Relaxed structures: ScCuIn

In ScCuIn, one Sc atom in 12 was replaced by Y, Nb or Hf. All runs used one cell of 36 atoms, in which the atoms and the lattice relaxed.

ScCuIn (P63/mmc), relaxed in PBEsol:
{"group": "P6_3/mmc", "cell": {"a": 4.491, "c": 6.23}, "sites": [["Cu", "2c", "1/3", "2/3", 0.25], ["In", "2d", "1/3", "2/3", 0.75], ["Sc", "2a", 0, 0, 0]]}

ScCuIn (P63/mmc), relaxed in HSE06:
{"group": "P6_3/mmc", "cell": {"a": 4.522, "c": 6.452}, "sites": [["Cu", "2d", "1/3", "2/3", 0.75], ["In", "2c", "1/3", "2/3", 0.25], ["Sc", "2a", 0, 0, 0]]}

Y substituting for Sc in ScCuIn (P63/mmc), 1 in 12, relaxed in r2SCAN:
{"group": "P-31m", "cell": {"a": 7.799, "c": 12.962}, "sites": [["Cu", "6k", 0, 0.3324, 0.1334], ["Cu", "6k", 0, 0.3331, 0.6263], ["In", "6k", 0, 0.3338, 0.3759], ["In", "6k", 0, 0.337, 0.8679], ["Sc", "1b", 0, 0, 0.5], ["Sc", "2c", "1/3", "2/3", 0], ["Sc", "2d", "1/3", "2/3", 0.5], ["Sc", "2e", 0, 0, 0.2537], ["Sc", "4h", "1/3", "2/3", 0.252], ["Y", "1a", 0, 0, 0]]}

Y substituting for Sc in ScCuIn (P63/mmc), 1 in 12, relaxed in PBEsol:
{"group": "P-31m", "cell": {"a": 7.786, "c": 12.603}, "sites": [["Cu", "6k", 0, 0.3327, 0.1299], ["Cu", "6k", 0, 0.3333, 0.6253], ["In", "6k", 0, 0.3337, 0.3771], ["In", "6k", 0, 0.3368, 0.8689], ["Sc", "1b", 0, 0, 0.5], ["Sc", "2c", "1/3", "2/3", 0], ["Sc", "2d", "1/3", "2/3", 0.5], ["Sc", "2e", 0, 0, 0.2535], ["Sc", "4h", "1/3", "2/3", 0.2516], ["Y", "1a", 0, 0, 0]]}

Y substituting for Sc in ScCuIn (P63/mmc), 1 in 12, relaxed in HSE06:
{"group": "P-31m", "cell": {"a": 7.844, "c": 13.04}, "sites": [["Cu", "6k", 0, 0.3326, 0.1329], ["Cu", "6k", 0, 0.3331, 0.6269], ["In", "6k", 0, 0.3338, 0.3759], ["In", "6k", 0, 0.3368, 0.8681], ["Sc", "1b", 0, 0, 0.5], ["Sc", "2c", "1/3", "2/3", 0], ["Sc", "2d", "1/3", "2/3", 0.5], ["Sc", "2e", 0, 0, 0.2536], ["Sc", "4h", "1/3", "2/3", 0.2517], ["Y", "1a", 0, 0, 0]]}

Nb substituting for Sc in ScCuIn (P63/mmc), 1 in 12, relaxed in r2SCAN:
{"group": "P-31m", "cell": {"a": 7.813, "c": 12.591}, "sites": [["Cu", "6k", 0, 0.335, 0.6137], ["Cu", "6k", 0, 0.3376, 0.1303], ["In", "6k", 0, 0.3295, 0.8881], ["In", "6k", 0, 0.3306, 0.3679], ["Nb", "1a", 0, 0, 0], ["Sc", "1b", 0, 0, 0.5], ["Sc", "2c", "1/3", "2/3", 0], ["Sc", "2d", "1/3", "2/3", 0.5], ["Sc", "2e", 0, 0, 0.2385], ["Sc", "4h", "1/3", "2/3", 0.2489]]}

Nb substituting for Sc in ScCuIn (P63/mmc), 1 in 12, relaxed in PBEsol:
{"group": "P-31m", "cell": {"a": 7.774, "c": 12.365}, "sites": [["Cu", "6k", 0, 0.3348, 0.616], ["Cu", "6k", 0, 0.3362, 0.1286], ["In", "6k", 0, 0.3306, 0.8858], ["In", "6k", 0, 0.3308, 0.3687], ["Nb", "1a", 0, 0, 0], ["Sc", "1b", 0, 0, 0.5], ["Sc", "2c", "1/3", "2/3", 0], ["Sc", "2d", "1/3", "2/3", 0.5], ["Sc", "2e", 0, 0, 0.2388], ["Sc", "4h", "1/3", "2/3", 0.2492]]}

Nb substituting for Sc in ScCuIn (P63/mmc), 1 in 12, relaxed in HSE06:
{"group": "P-31m", "cell": {"a": 7.86, "c": 12.653}, "sites": [["Cu", "6k", 0, 0.335, 0.6146], ["Cu", "6k", 0, 0.3391, 0.1312], ["In", "6k", 0, 0.3279, 0.8896], ["In", "6k", 0, 0.3304, 0.3667], ["Nb", "1a", 0, 0, 0], ["Sc", "1b", 0, 0, 0.5], ["Sc", "2c", "1/3", "2/3", 0], ["Sc", "2d", "1/3", "2/3", 0.5], ["Sc", "2e", 0, 0, 0.2371], ["Sc", "4h", "1/3", "2/3", 0.249]]}

Hf substituting for Sc in ScCuIn (P63/mmc), 1 in 12, relaxed in r2SCAN:
{"group": "P-31m", "cell": {"a": 7.812, "c": 12.692}, "sites": [["Cu", "6k", 0, 0.3308, 0.108], ["Cu", "6k", 0, 0.3335, 0.6326], ["Hf", "1a", 0, 0, 0], ["In", "6k", 0, 0.3328, 0.3826], ["In", "6k", 0, 0.3351, 0.8706], ["Sc", "1b", 0, 0, 0.5], ["Sc", "2c", "1/3", "2/3", 0], ["Sc", "2d", "1/3", "2/3", 0.5], ["Sc", "2e", 0, 0, 0.2485], ["Sc", "4h", "1/3", "2/3", 0.2512]]}

Hf substituting for Sc in ScCuIn (P63/mmc), 1 in 12, relaxed in PBEsol:
{"group": "P-31m", "cell": {"a": 7.785, "c": 12.413}, "sites": [["Cu", "6k", 0, 0.3309, 0.1105], ["Cu", "6k", 0, 0.3336, 0.6318], ["Hf", "1a", 0, 0, 0], ["In", "6k", 0, 0.3327, 0.3814], ["In", "6k", 0, 0.3353, 0.8705], ["Sc", "1b", 0, 0, 0.5], ["Sc", "2c", "1/3", "2/3", 0], ["Sc", "2d", "1/3", "2/3", 0.5], ["Sc", "2e", 0, 0, 0.248], ["Sc", "4h", "1/3", "2/3", 0.2513]]}

Hf substituting for Sc in ScCuIn (P63/mmc), 1 in 12, relaxed in HSE06:
{"group": "P-31m", "cell": {"a": 7.841, "c": 12.849}, "sites": [["Cu", "6k", 0, 0.3323, 0.1133], ["Cu", "6k", 0, 0.3335, 0.6294], ["Hf", "1a", 0, 0, 0], ["In", "6k", 0, 0.3327, 0.3794], ["In", "6k", 0, 0.3338, 0.8734], ["Sc", "1b", 0, 0, 0.5], ["Sc", "2c", "1/3", "2/3", 0], ["Sc", "2d", "1/3", "2/3", 0.5], ["Sc", "2e", 0, 0, 0.2482], ["Sc", "4h", "1/3", "2/3", 0.2505]]}
